Crystal record: Ca3ZnO4 (Pm)

This crystal was modelled from Mg3ZnO4 (Pm; itself made from MgO by substitution) by replacing Mg by Ca.

Method
r2SCAN: meta-GGA DFT (VASP), gave the structure
HSE06: hybrid DFT (VASP), relaxed for itself
PBEsol: plane-wave DFT (Quantum ESPRESSO), relaxed for itself

Computing times, on virtual CPUs of a shared Intel Xeon server
Method | k-points | One run
r2SCAN (VASP) | 5×8×5 | not given
r2SCAN (GPAW) | 5×8×5 | 11 min on 8 CPUs
PBEsol (Quantum ESPRESSO) | 5×8×5 | not given
mBJ (VASP) | 5×8×5 | not given
mBEEF (VASP) | 5×8×5 | not given
HSE06 (VASP) | 3×5×3 | not given
DD-r2SCANH (VASP) | 3×5×3 | not given
One run is the wall time to compute the 8-atom cell from scratch, at fixed geometry with those k-points, plus any analysis of its bands, orbitals and charges, which differs between methods. One run of DD-r2SCANH (VASP) leaves out the run for its permittivity. Semilocal runs correct the energies, forces and stresses of HSE06 (VASP) for a coarse k-mesh, and a single run's time leaves them out.

The cell's proportions changed by 26% as it relaxed. A machine-learned potential finds that this structure, once disturbed, distorts and gains at least 21 meV per atom. The HSE06 k-mesh is coarse, which can put its gap about 0.05 eV off.

Properties
Property | Method and value
Band gap (eV) | r2SCAN gives 2.40, HSE06 gives 3.44, PBEsol gives 1.99
Formation energy (eV/atom) | r2SCAN gives −2.700, HSE06 gives −2.540, PBEsol gives −2.537
Volume per atom (Å³) | r2SCAN gives 15.33, HSE06 gives 15.34, PBEsol gives 14.96
Bulk modulus (GPa) | PBEsol gives 94
Harmonic-mean electron mass (m_e) | r2SCAN gives 0.384, PBEsol gives 0.374
Shear modulus (GPa) | PBEsol gives 31

In r2SCAN the gap is indirect; the valence edge is mainly O p and Zn d; the conduction edge is mainly Zn s and O s. The hybrid DD-r2SCANH in the program VASP disagrees on the band gap, giving 4.52 eV.

Stability
At 0 K, PBEsol finds no imaginary vibration at the zone centre.

Structure
The crystal is monoclinic (Pm). Its primitive cell in POSCAR format:
Ca3ZnO4
1.0
4.7841 0 0.0047
0 3.8331 0
0.0047 0 6.6865
O Ca Zn
4 3 1
Direct
0.5883 0.5 0.8293
0.0513 0.5 0.1429
0.5475 0 0.3343
0.0526 0 0.6914
0.5437 0.5 0.1541
0.0455 0 0.334
0.5414 0 0.6749
0.0113 0.5 0.8391

Ca has 5 O at 2.18 to 2.45 Å; Zn has 4 O at 2.02 to 2.16 Å.